Computed properties of InPbS3 (P-31m)

This crystal was modelled from InGeS3 (P-31m) by replacing Ge by Pb.

r2SCAN+D3(BJ): meta-GGA DFT (our DFT code), gave the structure
HSE06+D3(BJ): hybrid DFT (our DFT code), relaxed for itself
rVV10: plane-wave DFT (our DFT code), relaxed for itself
LDA: plane-wave DFT (VASP), at the r2SCAN+D3(BJ) geometry

Computing times, on virtual CPUs of a shared Intel Xeon server
Method | k-points | One run
r2SCAN+D3(BJ) (our DFT code) | 6×6×5 | 94 s on 1 CPU
r2SCAN+D3(BJ) (VASP) | 6×6×5 | not given
rVV10 (our DFT code) | 6×6×5 | 56 s on 1 CPU
LDA (VASP) | 6×6×5 | not given
r2SCAN+rVV10 (our DFT code) | 6×6×5 | 56 s on 1 CPU
HSE06+D3(BJ) (our DFT code) | 6×6×5 | 91 s on 6 CPUs
One run is the wall time to compute the 10-atom cell from scratch, at fixed geometry with those k-points, plus any analysis of its bands, orbitals and charges, which differs between methods.

An atom moved by 0.8 Å as the cell relaxed, so its bonds may not be those that it was built with. Spin-orbit coupling is left out of the properties listed below, though the crystal holds Pb. The formation energy's elemental references include the S8 molecule. HSE06+D3(BJ) (our DFT code): In tests on layered crystals, this functional made a layer's own lattice about 1% too small, and put the layers about 3% too close. The density of states is a broadened average over interpolated bands, and can be 20% or more from the value at the Fermi level itself.

Trigonal, P-31m (No. 162), with a = 6.625 Å, c = 7.295 Å
S 6k (0, 0.3721, 0.214)
Pb 2e (0, 0, 0.296)
In 2c (1/3, 2/3, 0)

At 0 K, r2SCAN+D3(BJ) finds no imaginary vibration at the zone centre.

Property | r2SCAN+D3(BJ) | HSE06+D3(BJ) | rVV10 | LDA
Band gap (eV) | 0.02 | 0.56 | 0.00 | 0.00
Formation energy (eV/atom) | −0.476 | −0.412 | −0.353 | n/a
Volume per atom (Å³) | 27.73 | 26.52 | 29.13 | n/a
Bulk modulus (GPa) | n/a | n/a | 28 | n/a
Density of states at E_F (states/eV per atom) | n/a | n/a | 0.09 | 0.05
Shear modulus (GPa) | n/a | n/a | 10 | n/a
Highest phonon at Γ (cm⁻¹) | 320 | 343 | 286 | n/a